Relaxed structures: Zn2SSe

A uniaxial stress strained Zn2SSe along [0001]. Positive strain is tensile. The atoms and the rest of the lattice relaxed, so that the only stress is the imposed one.

Zn2SSe (P3m1), -0.75% uniaxial strain along [0001], relaxed in PBEsol (VASP):
{"group": "P3m1", "cell": {"a": 3.888, "c": 6.332}, "sites": [["S", "1a", 0, 0, 0.8771], ["Se", "1c", "2/3", "1/3", 0.3732], ["Zn", "1a", 0, 0, 0.5116], ["Zn", "1c", "2/3", "1/3", 0.9881]]}

Zn2SSe (P3m1), -0.75% uniaxial strain along [0001], relaxed in PBE (Quantum ESPRESSO):
{"group": "P3m1", "cell": {"a": 3.949, "c": 6.427}, "sites": [["S", "1a", 0, 0, 0.8769], ["Se", "1c", "2/3", "1/3", 0.3736], ["Zn", "1a", 0, 0, 0.5113], ["Zn", "1c", "2/3", "1/3", 0.9882]]}

Zn2SSe (P3m1), -1.5% uniaxial strain along [0001], relaxed in PBEsol (VASP):
{"group": "P3m1", "cell": {"a": 3.896, "c": 6.284}, "sites": [["S", "1a", 0, 0, 0.8781], ["Se", "1c", "2/3", "1/3", 0.374], ["Zn", "1a", 0, 0, 0.5108], ["Zn", "1c", "2/3", "1/3", 0.987]]}

Zn2SSe (P3m1), -1.5% uniaxial strain along [0001], relaxed in PBE (Quantum ESPRESSO):
{"group": "P3m1", "cell": {"a": 3.956, "c": 6.378}, "sites": [["S", "1a", 0, 0, 0.8778], ["Se", "1c", "2/3", "1/3", 0.3743], ["Zn", "1a", 0, 0, 0.5106], ["Zn", "1c", "2/3", "1/3", 0.9873]]}

Zn2SSe (P3m1), -2.25% uniaxial strain along [0001], relaxed in PBEsol (VASP):
{"group": "P3m1", "cell": {"a": 3.904, "c": 6.236}, "sites": [["S", "1a", 0, 0, 0.8791], ["Se", "1c", "2/3", "1/3", 0.3749], ["Zn", "1a", 0, 0, 0.5099], ["Zn", "1c", "2/3", "1/3", 0.9861]]}

Zn2SSe (P3m1), -2.25% uniaxial strain along [0001], relaxed in PBE (Quantum ESPRESSO):
{"group": "P3m1", "cell": {"a": 3.964, "c": 6.33}, "sites": [["S", "1a", 0, 0, 0.8788], ["Se", "1c", "2/3", "1/3", 0.3751], ["Zn", "1a", 0, 0, 0.5097], ["Zn", "1c", "2/3", "1/3", 0.9864]]}

Zn2SSe (P3m1), -2.25% uniaxial strain along [0001], other dimensions held, relaxed in PBEsol (VASP):
{"group": "P3m1", "cell": {"a": 3.881, "c": 6.236}, "sites": [["S", "1a", 0, 0, 0.8788], ["Se", "1c", "2/3", "1/3", 0.3742], ["Zn", "1a", 0, 0, 0.5105], ["Zn", "1c", "2/3", "1/3", 0.9865]]}

Zn2SSe (P3m1), -2.25% uniaxial strain along [0001], other dimensions held, relaxed in PBE (Quantum ESPRESSO):
{"group": "P3m1", "cell": {"a": 3.942, "c": 6.33}, "sites": [["S", "1a", 0, 0, 0.8784], ["Se", "1c", "2/3", "1/3", 0.3745], ["Zn", "1a", 0, 0, 0.5103], ["Zn", "1c", "2/3", "1/3", 0.9867]]}
